Relaxed structures: LuAgH2F2

In LuAgH2F2, every Ag atom was replaced by Na, Cu or Au. Each began in the structure of LuAgH2F2, and the atoms and the lattice relaxed within its symmetry.

LuAuH2F2 (R3m), held on the lattice of LuAgH2F2, relaxed in PBE+D3(BJ) (VASP):
{"group": "R3m", "cell": {"a": 3.536, "c": 23.359}, "sites": [["Au", "3a", 0, 0, 0.5238], ["F", "3a", 0, 0, 0.0958], ["F", "3a", 0, 0, 0.644], ["H", "3a", 0, 0, 0.3609], ["H", "3a", 0, 0, 0.8624], ["Lu", "3a", 0, 0, 0.0131]]}
